Trigonal CdHg7S6Te2 from first principles

CdHg7S6Te2 was built from CdZn7S6Te2 (P3m1; itself made from ZnS by substitution) by replacing Zn by Hg.

How was it computed?
The geometry is from PBEsol (Quantum ESPRESSO, 45 Ry cutoff) under symmetry constraints. Values from the machine-learned potential PET-OMat-S follow a separate relaxation.

Computing times, on virtual CPUs of a shared server
Method | k-points | One run
PBEsol (Quantum ESPRESSO) | 7×7×1 | 3 min on 8 CPUs
r2SCAN (GPAW) | 7×7×1 | not given
PET-OMat-S | n/a | under 1 s on 1 CPU
One run is the wall time to compute the 16-atom cell from scratch, at fixed geometry with those k-points, plus any analysis of its bands, orbitals and charges, which differs between methods.

The formation energy's elemental references include the S8 molecule.

What does the calculation predict?
Property | PBEsol | PET-OMat-S
Formation energy (eV/atom) | −0.189 | −0.170
Volume per atom (Å³) | 27.52 | 29.19

It has no band gap in PBEsol.

What is known of its stability?
At 0 K, PET-OMat-S finds a vibration that is very soft or unstable.

Where are the atoms?
The crystal is trigonal (P3m1). Its primitive cell in fractional coordinates:
a, b, c = 4.258, 4.258, 28.044 Å; α, β, γ = 90°, 90°, 120°
S 0.3333 0.6667 0.5955
S 0 0 0.3575
S 0.6667 0.3333 0.8307
S 0.6667 0.3333 0.4764
S 0 0 0.7121
S 0.3333 0.6667 0.0939
Hg 0.6667 0.3333 0.7389
Hg 0.6667 0.3333 0.122
Hg 0.3333 0.6667 0.0046
Hg 0 0 0.858
Hg 0 0 0.2682
Hg 0.6667 0.3333 0.3854
Hg 0.3333 0.6667 0.5042
Cd 0 0 0.6216
Te 0 0 0.9591
Te 0.6667 0.3333 0.2225

Cd has 4 S at 2.54 to 2.56 Å.